Relaxed structures: CoPt

In CoPt, one Pt atom in 16 was replaced by Ni or Pd. All runs used one cell of 32 atoms, in which the atoms and the lattice relaxed.

Ni substituting for Pt in CoPt (P4/mmm), 1 in 16, spin-polarized, relaxed in PBEsol:
{"group": "I4/mmm", "cell": {"a": 7.486, "c": 14.635}, "sites": [["Co", "16n", 0, 0.2445, 0.1239], ["Co", "16n", 0, 0.2496, 0.3755], ["Ni", "2a", 0, 0, 0], ["Pt", "2b", 0, 0, 0.5], ["Pt", "4c", 0, 0.5, 0], ["Pt", "4d", 0, 0.5, 0.25], ["Pt", "4e", 0, 0, 0.2506], ["Pt", "8f", 0.25, 0.25, 0.25], ["Pt", "8h", 0.2449, 0.2449, 0]]}

Pd substituting for Pt in CoPt (P4/mmm), 1 in 16, spin-polarized, relaxed in PBEsol:
{"group": "I4/mmm", "cell": {"a": 7.518, "c": 14.652}, "sites": [["Co", "16n", 0, 0.2499, 0.375], ["Co", "16n", 0, 0.2507, 0.125], ["Pd", "2a", 0, 0, 0], ["Pt", "2b", 0, 0, 0.5], ["Pt", "4c", 0, 0.5, 0], ["Pt", "4d", 0, 0.5, 0.25], ["Pt", "4e", 0, 0, 0.2492], ["Pt", "8f", 0.25, 0.25, 0.25], ["Pt", "8h", 0.2494, 0.2494, 0]]}
